Relaxed structures: NbW2CN2

Shear strain was applied to NbW2CN2 between [100] and [010]. The strain is the decrease of the right angle between them, in hundredths of a radian. Indices refer to the conventional cell of the ordered crystal (C2). On the hexagonal axes of the simpler crystal in which C and N aren't told apart, [010] is of the type <11-20>. Only the atoms relaxed in the strained cells.

NbW2CN2 (C2), +0.75% shear strain between [100] and [010], relaxed in PBEsol:
6
Lattice="3.1678 -2.4978 0 3.1866 2.5216 0 -1.2061 -0.0045 3.8801" pbc="T T T"
Nb 3.183 1.688 0
N 1.91 -1.659 0.662
W 3.836 -0.822 1.293
C 2.578 0.829 1.94
W 1.305 -0.829 2.586
N 3.226 -1.656 3.218

NbW2CN2 (C2), +1.5% shear strain between [100] and [010], relaxed in PBEsol:
6
Lattice="3.1584 -2.4859 0 3.1961 2.5336 0 -1.2061 -0.009 3.8801" pbc="T T T"
Nb 3.189 1.7 0
N 1.904 -1.651 0.663
W 3.833 -0.808 1.292
C 2.581 0.839 1.941
W 1.302 -0.824 2.585
N 3.22 -1.644 3.219

NbW2CN2 (C2), +2.25% shear strain between [100] and [010], relaxed in PBEsol:
6
Lattice="3.149 -2.474 0 3.2055 2.5455 0 -1.2061 -0.0136 3.8801" pbc="T T T"
Nb 3.195 1.712 0
N 1.898 -1.643 0.663
W 3.83 -0.795 1.292
C 2.585 0.848 1.941
W 1.299 -0.818 2.585
N 3.214 -1.633 3.219
